NaLiAsPN4 (I-4)

This crystal was derived from NaLiP2N4 (I-4; itself made from NaPN2 by substitution) by replacing 50% of the P by As in an ordered pattern.

Method
The geometry is from PBEsol (VASP, 520 eV cutoff) under symmetry constraints. Single-point runs followed with G0W0@PBE (VASP). Values from the machine-learned potential PET-OMAD-S follow a separate relaxation.

Computing times, on virtual CPUs of a shared server
Method | k-points | One run
PBEsol (VASP) | 7×7×7 | not given
LAK (VASP) | 7×7×7 | not given
HSE06@PBE (GPAW) | 4×4×4 | 2.8 min on 2 CPUs
G0W0@PBE (VASP) | 3×3×3 | not given
PET-OMAD-S | n/a | under 1 s on 1 CPU
One run is the wall time to compute the 8-atom cell from scratch, at fixed geometry with those k-points, plus any analysis of its bands, orbitals and charges, which differs between methods.

The G0W0@PBE k-mesh misses a band edge, which was reached by a step of 0.21 eV along the PBEsol bands. The formation energy's elemental references include orthorhombic P.

Properties
Property | PBEsol | G0W0@PBE | PET-OMAD-S
Band gap (eV) | 3.90 | 5.64 | n/a
Formation energy (eV/atom) | −0.489 | n/a | −0.449
Volume per atom (Å³) | 10.93 | n/a | 11.03
Bulk modulus (GPa) | 111 | n/a | 108
Harmonic-mean electron mass (m_e) | 0.517 | n/a | n/a
Shear modulus (GPa) | 70 | n/a | 62

In PBEsol the gap is indirect; the valence edge is mainly N p.

Stability
At 0 K, PBEsol finds no imaginary vibration at the zone centre.

Structure
The crystal is tetragonal (I-4). Its primitive cell in fractional coordinates:
a, b, c = 4.999, 4.999, 4.999 Å; α, β, γ = 120.69°, 120.69°, 88.81°
Li 0.5 0.5 0
N 0.3978 0.2894 0.4365
N 0.0387 0.6022 0.8916
N 0.8529 0.9613 0.5635
N 0.7106 0.1471 0.1084
Na 0.25 0.75 0.5
As 0 0 0
P 0.75 0.25 0.5

Na has 4 N at 2.32 Å; Li has 4 N at 2.20 Å; As has 4 N at 1.81 Å.